Relaxed structures: Sc5Si3

The amount of Bi in Sc5Si3 was varied, by putting it in place of one Sc atom (8-fold site) in cells of 48, 32 and 16 atoms. In each cell the atoms and the lattice relaxed.

Sc5Si3 (P63/mcm), relaxed in HSE12s:
{"group": "P6_3/mcm", "cell": {"a": 7.871, "c": 5.831}, "sites": [["Sc", "4d", "1/3", "2/3", 0], ["Sc", "6g", 0, 0.2413, 0.25], ["Si", "6g", 0, 0.3952, 0.75]]}

Bi substituting for Sc (8-fold site) in Sc5Si3 (P63/mcm), 3.33% Bi, relaxed in r2SCAN:
{"group": "R32", "cell": {"a": 13.737, "c": 17.439}, "sites": [["Bi", "3b", 0, 0, 0.5], ["Sc", "3a", 0, 0, 0], ["Sc", "6c", 0, 0, 0.1684], ["Sc", "6c", 0, 0, 0.3363], ["Sc", "9d", 0, 0.3322, 0], ["Sc", "9e", 0, 0.3342, 0.5], ["Sc", "18f", 0.079, 0.829, 0.0842], ["Sc", "18f", 0.0804, 0.5847, 0.0841], ["Sc", "18f", 0.0811, 0.5852, 0.4147], ["Si", "18f", 0.0699, 0.2009, 0.9165], ["Si", "18f", 0.0709, 0.2014, 0.2514], ["Si", "18f", 0.0747, 0.2121, 0.5872]]}

Bi substituting for Sc (8-fold site) in Sc5Si3 (P63/mcm), 3.33% Bi, relaxed in PBEsol:
{"group": "R32", "cell": {"a": 13.627, "c": 17.194}, "sites": [["Bi", "3b", 0, 0, 0.5], ["Sc", "3a", 0, 0, 0], ["Sc", "6c", 0, 0, 0.1683], ["Sc", "6c", 0, 0, 0.3359], ["Sc", "9d", 0, 0.3323, 0], ["Sc", "9e", 0, 0.3338, 0.5], ["Sc", "18f", 0.0787, 0.8285, 0.0842], ["Sc", "18f", 0.0802, 0.5846, 0.084], ["Sc", "18f", 0.081, 0.5854, 0.415], ["Si", "18f", 0.069, 0.2007, 0.9166], ["Si", "18f", 0.0699, 0.201, 0.2513], ["Si", "18f", 0.0741, 0.2115, 0.5875]]}

Bi substituting for Sc (8-fold site) in Sc5Si3 (P63/mcm), 3.33% Bi, relaxed in HSE06:
{"group": "R32", "cell": {"a": 13.703, "c": 17.416}, "sites": [["Bi", "3b", 0, 0, 0.5], ["Sc", "3a", 0, 0, 0], ["Sc", "6c", 0, 0, 0.1684], ["Sc", "6c", 0, 0, 0.3368], ["Sc", "9d", 0, 0.3322, 0], ["Sc", "9e", 0, 0.3339, 0.5], ["Sc", "18f", 0.079, 0.8282, 0.084], ["Sc", "18f", 0.08, 0.5853, 0.0844], ["Sc", "18f", 0.0805, 0.5855, 0.4149], ["Si", "18f", 0.0694, 0.2006, 0.9165], ["Si", "18f", 0.0703, 0.201, 0.2515], ["Si", "18f", 0.0737, 0.2116, 0.5868]]}

Bi substituting for Sc (8-fold site) in Sc5Si3 (P63/mcm), 3.33% Bi, relaxed in HSE12s:
{"group": "R32", "cell": {"a": 13.706, "c": 17.431}, "sites": [["Bi", "3b", 0, 0, 0.5], ["Sc", "3a", 0, 0, 0], ["Sc", "6c", 0, 0, 0.1684], ["Sc", "6c", 0, 0, 0.3368], ["Sc", "9d", 0, 0.3321, 0], ["Sc", "9e", 0, 0.3339, 0.5], ["Sc", "18f", 0.0792, 0.8286, 0.084], ["Sc", "18f", 0.0802, 0.5852, 0.0844], ["Sc", "18f", 0.0807, 0.5854, 0.4148], ["Si", "18f", 0.0695, 0.2006, 0.9164], ["Si", "18f", 0.0703, 0.2011, 0.2514], ["Si", "18f", 0.0737, 0.2114, 0.5869]]}

Bi substituting for Sc (8-fold site) in Sc5Si3 (P63/mcm), 5% Bi, relaxed in r2SCAN:
{"group": "P312", "cell": {"a": 7.949, "c": 11.616}, "sites": [["Bi", "1c", "1/3", "2/3", 0], ["Sc", "1d", "1/3", "2/3", 0.5], ["Sc", "1e", "2/3", "1/3", 0], ["Sc", "1f", "2/3", "1/3", 0.5], ["Sc", "2h", "1/3", "2/3", 0.2476], ["Sc", "2i", "2/3", "1/3", 0.2531], ["Sc", "6l", 0.0004, 0.244, 0.6264], ["Sc", "6l", 0.0021, 0.2456, 0.1239], ["Si", "6l", 0.0015, 0.395, 0.3755], ["Si", "6l", 0.3956, 0.0144, 0.8666]]}

Bi substituting for Sc (8-fold site) in Sc5Si3 (P63/mcm), 5% Bi, relaxed in PBEsol:
{"group": "P312", "cell": {"a": 7.885, "c": 11.453}, "sites": [["Bi", "1c", "1/3", "2/3", 0], ["Sc", "1d", "1/3", "2/3", 0.5], ["Sc", "1e", "2/3", "1/3", 0], ["Sc", "1f", "2/3", "1/3", 0.5], ["Sc", "2h", "1/3", "2/3", 0.2479], ["Sc", "2i", "2/3", "1/3", 0.2535], ["Sc", "6l", 0.0005, 0.2437, 0.6263], ["Sc", "6l", 0.0021, 0.2451, 0.1237], ["Si", "6l", 0.0015, 0.3962, 0.3753], ["Si", "6l", 0.3971, 0.0144, 0.8663]]}

Bi substituting for Sc (8-fold site) in Sc5Si3 (P63/mcm), 5% Bi, relaxed in HSE06:
{"group": "P312", "cell": {"a": 7.928, "c": 11.602}, "sites": [["Bi", "1c", "1/3", "2/3", 0], ["Sc", "1d", "1/3", "2/3", 0.5], ["Sc", "1e", "2/3", "1/3", 0], ["Sc", "1f", "2/3", "1/3", 0.5], ["Sc", "2h", "1/3", "2/3", 0.2472], ["Sc", "2i", "2/3", "1/3", 0.2528], ["Sc", "6l", 0.0003, 0.2426, 0.6263], ["Sc", "6l", 0.0015, 0.2438, 0.124], ["Si", "6l", 0.0015, 0.396, 0.3754], ["Si", "6l", 0.3966, 0.0138, 0.8669]]}

Bi substituting for Sc (8-fold site) in Sc5Si3 (P63/mcm), 5% Bi, relaxed in HSE12s:
{"group": "P312", "cell": {"a": 7.93, "c": 11.612}, "sites": [["Bi", "1c", "1/3", "2/3", 0], ["Sc", "1d", "1/3", "2/3", 0.5], ["Sc", "1e", "2/3", "1/3", 0], ["Sc", "1f", "2/3", "1/3", 0.5], ["Sc", "2h", "1/3", "2/3", 0.2471], ["Sc", "2i", "2/3", "1/3", 0.2527], ["Sc", "6l", 0.0003, 0.243, 0.6264], ["Sc", "6l", 0.0015, 0.2443, 0.1239], ["Si", "6l", 0.0015, 0.396, 0.3755], ["Si", "6l", 0.3964, 0.0135, 0.867]]}

Bi substituting for Sc (8-fold site) in Sc5Si3 (P63/mcm), 10% Bi, relaxed in r2SCAN:
{"group": "P312", "cell": {"a": 8.016, "c": 5.781}, "sites": [["Bi", "1a", 0, 0, 0], ["Sc", "1b", 0, 0, 0.5], ["Sc", "1e", "2/3", "1/3", 0], ["Sc", "1f", "2/3", "1/3", 0.5], ["Sc", "6l", 0.0874, 0.418, 0.7492], ["Si", "6l", 0.3472, 0.0599, 0.2657]]}

Bi substituting for Sc (8-fold site) in Sc5Si3 (P63/mcm), 10% Bi, relaxed in PBEsol:
{"group": "P312", "cell": {"a": 7.948, "c": 5.702}, "sites": [["Bi", "1a", 0, 0, 0], ["Sc", "1b", 0, 0, 0.5], ["Sc", "1e", "2/3", "1/3", 0], ["Sc", "1f", "2/3", "1/3", 0.5], ["Sc", "6l", 0.0881, 0.4186, 0.7497], ["Si", "6l", 0.3471, 0.0614, 0.2668]]}

Bi substituting for Sc (8-fold site) in Sc5Si3 (P63/mcm), 10% Bi, relaxed in HSE06:
{"group": "P312", "cell": {"a": 7.991, "c": 5.777}, "sites": [["Bi", "1a", 0, 0, 0], ["Sc", "1b", 0, 0, 0.5], ["Sc", "1e", "2/3", "1/3", 0], ["Sc", "1f", "2/3", "1/3", 0.5], ["Sc", "6l", 0.0892, 0.4206, 0.7494], ["Si", "6l", 0.3464, 0.0613, 0.2648]]}

Bi substituting for Sc (8-fold site) in Sc5Si3 (P63/mcm), 10% Bi, relaxed in HSE12s:
{"group": "P312", "cell": {"a": 7.993, "c": 5.783}, "sites": [["Bi", "1a", 0, 0, 0], ["Sc", "1b", 0, 0, 0.5], ["Sc", "1e", "2/3", "1/3", 0], ["Sc", "1f", "2/3", "1/3", 0.5], ["Sc", "6l", 0.0886, 0.4198, 0.7494], ["Si", "6l", 0.3462, 0.0611, 0.2645]]}
